Computed properties of Sr2ScNbO6 (Pmm2)

The starting structure is that of BaTiO3 (P4mm), with Ti replaced by equal parts of Sc and Nb and Ba replaced by Sr in one ordered arrangement.

Method
The geometry is from PBEsol (VASP, 520 eV cutoff) under symmetry constraints. Single-point runs followed with r2SCAN (VASP). Values from the machine-learned potential MACE-MPA-0 follow a separate relaxation.

Computing times, on virtual CPUs of a shared server
Method | k-points | One run
PBEsol (VASP) | 6×3×6 | 2.8 min on 1 CPU
r2SCAN (VASP) | 6×3×6 | 3.8 min on 2 CPUs
MACE-MPA-0 | n/a | under 1 s on 1 CPU
One run is the wall time to compute the 10-atom cell from scratch, at fixed geometry with those k-points, plus any analysis of its bands, orbitals and charges, which differs between methods.

A machine-learned potential finds that this structure, once disturbed, distorts and gains at least 20 meV per atom. In PBEsol, the conduction edge lies off the points of symmetry and was only roughly located, which at times puts the electron mass 10% or more off.

Structure
data_Sr2ScNbO6
_symmetry_space_group_name_H-M 'Pmm2'
_symmetry_Int_Tables_number 25
_cell_length_a 4.025
_cell_length_b 8.079
_cell_length_c 4.071
_cell_angle_alpha 90
_cell_angle_beta 90
_cell_angle_gamma 90
loop_
_atom_site_label
_atom_site_fract_x
_atom_site_fract_y
_atom_site_fract_z
O1 0.5 0 0.9464
O2 0 0.2375 0.9539
O3 0 0 0.4417
O4 0.5 0.5 0.9258
O5 0 0.5 0.4265
Sc1 0 0.5 0.9218
Sr1 0.5 0.2784 0.402
Nb1 0 0 0.9058

Properties
Property | PBEsol | MACE-MPA-0 | r2SCAN
Band gap (eV) | 1.41 | n/a | 1.73
Formation energy (eV/atom) | −3.189 | −3.185 | n/a
Volume per atom (Å³) | 13.24 | 13.94 | n/a
Harmonic-mean electron mass (m_e) | 0.948 | n/a | n/a

In PBEsol the gap is indirect; the valence edge is mainly O p; the conduction edge is mainly Nb d.

Experiment
A sample of this composition has been made, with a cell that fits P21/c (Barnes et al., 2006).

Stability
At 0 K, MACE-MPA-0 finds it unstable, with imaginary vibration at the zone centre (down to 115i cm⁻¹).